Crystal record: CsBaBr3 (Pnma)

This crystal was modelled from CsSrBr3 (Pnma) by replacing Sr by Ba.

VASP relaxed the cell in PBE, with PBE PAW potentials (Br, Cs_sv, Ba_sv), a 450 eV cutoff, Gaussian smearing of 0.02 eV. That geometry also served for the hybrid HSE06@PBE (GPAW) and r2SCAN (Quantum ESPRESSO). A copy was also relaxed with the machine-learned potential PET-OMat-S.

Computing times, on virtual CPUs of a shared server
Method | k-points | One run
PBE (VASP) | 3×2×3 | not given
r2SCAN (Quantum ESPRESSO) | 3×2×3 | 8.4 min on 8 CPUs
HSE06@PBE (GPAW) | 2×1×2 | not given
PET-OMat-S | n/a | under 1 s on 1 CPU
One run is the wall time to compute the 20-atom cell from scratch, at fixed geometry with those k-points, plus any analysis of its bands, orbitals and charges, which differs between methods.

The formation energy's elemental references include the Br2 molecule.

Band gap (eV): PBE gives 4.53, HSE06@PBE gives 5.63, r2SCAN gives 5.06
Formation energy (eV/atom): PBE gives −2.135, PET-OMat-S gives −2.183
Volume per atom (Å³): PBE gives 47.32, PET-OMat-S gives 47.40
Bulk modulus (GPa): PET-OMat-S gives 13
Harmonic-mean electron mass (m_e): PBE gives 0.383
Highest TO phonon at Γ (cm⁻¹): PET-OMat-S gives 130

In PBE the gap is direct; the valence edge is mainly Br p. Local-orbital LDA in the program SIESTA disagrees on the volume per atom, giving 40.59 Å³.

At 0 K, local-orbital LDA in the program SIESTA finds a vibration that is very soft or unstable.

data_CsBaBr3
_symmetry_space_group_name_H-M 'Pnma'
_symmetry_Int_Tables_number 62
_cell_length_a 8.969
_cell_length_b 12.283
_cell_length_c 8.591
_cell_angle_alpha 90
_cell_angle_beta 90
_cell_angle_gamma 90
loop_
_atom_site_label
_atom_site_fract_x
_atom_site_fract_y
_atom_site_fract_z
Br1 0.2053 0.059 0.2982
Br2 0.0415 0.25 0.8892
Ba1 0 0 0
Cs1 0.4353 0.25 0.0233

Cs has 6 Br at 3.67 to 3.92 Å; Ba has 6 Br at 3.24 Å.